Trigonal LiAgCaPbBr6 from first principles

LiAgCaPbBr6 was modelled from Na2CaPbBr6 (R3) by replacing Na by Li, then replacing 50% of the Li by Ag in an ordered pattern.

How was it computed?
Our DFT code relaxed the cell in r2SCAN, with our DFT code's soft PAW datasets, plane waves to 500 eV, Gaussian smearing of 0.02 eV. That geometry also served for the hybrid HSE06 (our DFT code). A copy was also relaxed with PBEsol (our DFT code).

Computing times, on virtual CPUs of a shared AMD EPYC server
Method | k-points | One run
r2SCAN (our DFT code) | 5×5×5 | 82 s on 1 CPU
PBEsol (our DFT code) | 5×5×5 | 44 s on 1 CPU
rSCAN (GPAW) | 5×5×5 | not given
TASK (GPAW) | 5×5×5 | not given
HSE06 (our DFT code) | 3×3×3 | 64 s on 1 CPU
DD-r2SCANH (our DFT code) | 3×3×3 | 68 s on 2 CPUs
One run is the wall time to compute the 10-atom cell from scratch, at fixed geometry with those k-points, plus any analysis of its bands, orbitals and charges, which differs between methods. One run of DD-r2SCANH (our DFT code) leaves out the run for its permittivity.

Spin-orbit coupling is left out of the properties listed below, though the crystal holds Pb. The formation energy's elemental references include the Br2 molecule.

Where are the atoms?
The crystal is trigonal (R3). Its primitive cell in POSCAR format:
LiAgCaPbBr6
1.0
3.6265 2.0938 6.5823
-3.6265 2.0938 6.5823
0 -4.1876 6.5823
Ag Li Ca Br Pb
1 1 1 6 1
Direct
0.995 0.995 0.995
0.4988 0.4988 0.4988
0.3051 0.3051 0.3051
0.1179 0.7175 0.3753
0.7175 0.3753 0.1179
0.3753 0.1179 0.7175
0.5891 0.8818 0.2388
0.8818 0.2388 0.5891
0.2388 0.5891 0.8818
0.8044 0.8044 0.8044

What is known of its stability?
At 0 K, r2SCAN finds no imaginary vibration at the zone centre.

What does the calculation predict?
Property | r2SCAN | HSE06 | PBEsol
Band gap (eV) | 3.71 | 4.39 | 3.13
Formation energy (eV/atom) | −1.542 | n/a | −1.360
Volume per atom (Å³) | 29.99 | n/a | 28.74
Mean static permittivity | 11.5 | n/a | 11.5
Bulk modulus (GPa) | n/a | n/a | 27
Harmonic-mean electron mass (m_e) | 0.969 | n/a | 0.791

In r2SCAN the gap is indirect; the valence edge is mainly Br p and Ag d. TASK in the program GPAW disagrees on the harmonic-mean electron mass, giving 1.830 m_e.